Computed properties of NaGaAsH (P3m1)

NaGaAsH was modelled from CsGaAsH (P3m1) by replacing Cs by Na.

r2SCAN: meta-GGA DFT (VASP), gave the structure
G0W0@PBE: many-body GW (ABINIT), at the r2SCAN geometry

Computing times, on virtual CPUs of a shared Intel Xeon server
Method | k-points | One run
r2SCAN (VASP) | 8×8×5 | not given
PBE0 (VASP) | 5×5×3 | not given
HSE06 (VASP) | 5×5×3 | not given
G0W0@PBE (ABINIT) | 4×4×2 | 11 min on 4 CPUs
evGW0@r2SCAN (VASP) | 3×3×2 | not given
RPA@r2SCAN (VASP) | n/a | not given
One run is the wall time to compute the 4-atom cell from scratch, at fixed geometry with those k-points, plus any analysis of its bands, orbitals and charges, which differs between methods. The RPA's time for a cell covers about twenty starts of its program, on the primitive cell and several k-meshes, which count as one run.

The G0W0@PBE gap is rough, as its k-mesh is coarse. A mobility here is the drift mobility that phonons alone allow, with no impurities, defects or alloy disorder; a Hall mobility can be 0.6 to 2 times that. It is from the Boltzmann equation at the r2SCAN geometry, with bands fitted to a separate HSE06 run and spin–orbit coupling added. The phonons and couplings are PBEsol's, as the program for them takes no meta-GGA. The phonons are adjusted to match the speeds of sound and zone-centre vibrations of r2SCAN (VASP), and PBEsol's permittivity is lowered by a rule tuned to measured ones. In tests with r2SCAN the mobility was 0.7 to 1.2 times the highest measured one for the purest crystals (Si, Ge, GaAs and InP). Across 33 crystals this ratio was typically 1.3, as it was with PBEsol, and between 0.8 and 5 in four cases out of five. A change of under about 10% can be numerical. For electrons, two kinds of valley lie so close in energy that HSE06's usual error could change the mobility greatly. A review of the runs doubts the band gap from PBE0 (VASP) and evGW0@r2SCAN (VASP), as the step to a band edge, which was taken from another method's bands, may not hold here.

The crystal is trigonal (P3m1). Its primitive cell in extended XYZ format, in Å:
4
Lattice="3.9489 0 0 -1.9744 3.4198 0 0 0 5.4597" pbc="T T T"
H 0 2.28 0.894
Ga 0 2.28 2.532
As 1.974 1.14 3.423
Na 0 0 0.033

Property | Method and value
Band gap (eV) | r2SCAN gives 1.81, G0W0@PBE gives 2.01
Formation energy (eV/atom) | r2SCAN gives −0.440
Volume per atom (Å³) | r2SCAN gives 18.43
Electron mobility at 300 K (mean over directions), in cm²/(V s) | r2SCAN gives 165

In r2SCAN the gap is direct; the valence edge is mainly As p and Ga p; the conduction edge is mainly Ga s and As s. The self-consistent evGW0@r2SCAN in the program VASP gives a band gap of 2.43 eV. PBE0 typically makes a semiconductor's gap 0.5 eV too wide. The hybrid PBE0 in the program VASP disagrees on the band gap, giving 2.84 eV. All-electron LDA in the program FLEUR disagrees on the band gap, giving 1.11 eV.

At 0 K, r2SCAN finds no imaginary vibration at the zone centre. The RPA's numerical error is about 5 meV per atom in a crystal with a clear gap and 15 in one without, or at times three times that, so it doesn't resolve smaller differences. In RPA@r2SCAN (VASP), at the r2SCAN geometry, this crystal's formation energy from the elements is −0.424 eV/atom.